Relaxed structures: SrIrO3

One point defect at a time was put into SrIrO3: O vacancy (4-fold site); Sr vacancy; Ir vacancy. The perfect cell has 30 atoms. Its lattice was held, and the atoms relaxed.

SrIrO3 (Cmcm), relaxed in PBE (VASP):
{"group": "Cmcm", "cell": {"a": 3.276, "b": 10.281, "c": 7.515}, "sites": [["Ir", "4b", 0, 0.5, 0], ["O", "4c", 0, 0.4351, 0.25], ["O", "8f", 0, 0.1201, 0.0441], ["Sr", "4c", 0, 0.2518, 0.75]]}

A neutral O vacancy (4-fold site) in SrIrO3 (Cmcm), 30-atom cell, relaxed in PBE (VASP):
{"group": "Amm2", "cell": {"a": 7.515, "b": 9.828, "c": 10.281}, "sites": [["Ir", "4c", 0.2426, 0, 0.8344], ["Ir", "8f", 0.2492, 0.1667, 0.3335], ["O", "2b", 0.5, 0, 0.901], ["O", "4c", 0.2049, 0, 0.4533], ["O", "4c", 0.296, 0, 0.2139], ["O", "4d", 0, 0.1686, 0.2657], ["O", "4e", 0.5, 0.1651, 0.4011], ["O", "8f", 0.1995, 0.1677, 0.951], ["O", "8f", 0.2876, 0.1651, 0.715], ["Sr", "2a", 0, 0, 0.0829], ["Sr", "2b", 0.5, 0, 0.5879], ["Sr", "4d", 0, 0.1667, 0.58], ["Sr", "4e", 0.5, 0.1668, 0.0826]]}

A neutral Sr vacancy in SrIrO3 (Cmcm), 30-atom cell, relaxed in PBE (VASP):
{"group": "Amm2", "cell": {"a": 7.515, "b": 9.828, "c": 10.281}, "sites": [["Ir", "4c", 0.2468, 0, 0.8318], ["Ir", "8f", 0.2487, 0.1651, 0.3335], ["O", "2a", 0, 0, 0.7648], ["O", "2b", 0.5, 0, 0.8937], ["O", "4c", 0.2074, 0, 0.4553], ["O", "4c", 0.3041, 0, 0.2233], ["O", "4d", 0, 0.1649, 0.277], ["O", "4e", 0.5, 0.1677, 0.3989], ["O", "8f", 0.2094, 0.1671, 0.9467], ["O", "8f", 0.2938, 0.1688, 0.7126], ["Sr", "2b", 0.5, 0, 0.5864], ["Sr", "4d", 0, 0.1881, 0.5824], ["Sr", "4e", 0.5, 0.1648, 0.0824]]}

A neutral Ir vacancy in SrIrO3 (Cmcm), 30-atom cell, relaxed in PBE (VASP):
{"group": "C2/m", "cell": {"a": 10.281, "b": 9.828, "c": 7.515, "beta": 90.0}, "sites": [["Ir", "2c", 0, 0, 0.5], ["Ir", "4g", 0, 0.3355, 0], ["Ir", "4h", 0, 0.3364, 0.5], ["O", "4i", 0.0564, 0, 0.7415], ["O", "4i", 0.1184, 0.5, 0.4566], ["O", "4i", 0.1198, 0.5, 0.0488], ["O", "8j", 0.0678, 0.3408, 0.7497], ["O", "8j", 0.116, 0.1657, 0.4497], ["O", "8j", 0.1308, 0.2021, 0.0496], ["Sr", "4i", 0.2114, 0, 0.2066], ["Sr", "8j", 0.238, 0.1641, 0.7422]]}
